Crystal record: Zn3Cd5Te8 (P1)

This crystal was built from ZnO (I4/m) by replacing O by Te, then replacing 62.5% of the Zn by Cd in an ordered pattern.

The geometry is from PBEsol (GPAW, 550 eV cutoff). Single-point runs followed with G0W0@r2SCAN (VASP) and r2SCAN (VASP).

Computing times, on virtual CPUs of a shared Intel Xeon server
Method | k-points | One run
PBEsol (GPAW) | 3×3×3 | 6.5 min on 8 CPUs
r2SCAN (VASP) | 3×3×3 | not given
HSE06 (VASP) | 2×2×2 | not given
r2SCANh (VASP) | 2×2×2 | not given
G0W0@r2SCAN (VASP) | 1×1×1 | not given
evGW0@r2SCAN (VASP) | 1×1×1 | not given
One run is the wall time to compute the 16-atom cell from scratch, at fixed geometry with those k-points, plus any analysis of its bands, orbitals and charges, which differs between methods.

The G0W0@r2SCAN gap is rough, as its basis and k-mesh aren't fully converged. Spin-orbit coupling is left out of the properties listed below, though the crystal holds Te.

Property | Method and value
Band gap (eV) | PBEsol gives 0.86, G0W0@r2SCAN gives 1.78, r2SCAN gives 1.41
Formation energy (eV/atom) | PBEsol gives −0.261
Volume per atom (Å³) | PBEsol gives 37.35

In PBEsol the gap is direct in this ordered cell; the valence edge is mainly Te p; the conduction edge is mainly Te s, Zn s and Cd s. The self-consistent evGW0@r2SCAN in the program VASP gives a band gap of 1.88 eV. The machine-learned potential PET-OMAD-S+D3(BJ) has no result, as it relaxes the crystal to another structure.

Its PBEsol energy of mixing from ZnTe and CdTe in the I4/m structure is +9 meV/atom.

Triclinic, P1 (No. 1), with a = 8.319 Å, b = 8.670 Å, c = 8.894 Å, α = 75.2°, β = 74.5°, γ = 86.3°
Te (0.834, 0.388, 0.941), (0.824, 0.376, 0.453), (0.186, 0.584, 0.059), (0.183, 0.592, 0.555), (0.369, 0.169, 0.854), (0.371, 0.171, 0.376), (0.632, 0.848, 0.130), (0.632, 0.860, 0.627)
Cd (0.426, 0.819, 0.938), (0.426, 0.824, 0.438), (0.561, 0.189, 0.061), (0.824, 0.589, 0.643), (0.825, 0.578, 0.152)
Zn (0.565, 0.184, 0.564), (0.168, 0.413, 0.358), (0.172, 0.415, 0.850)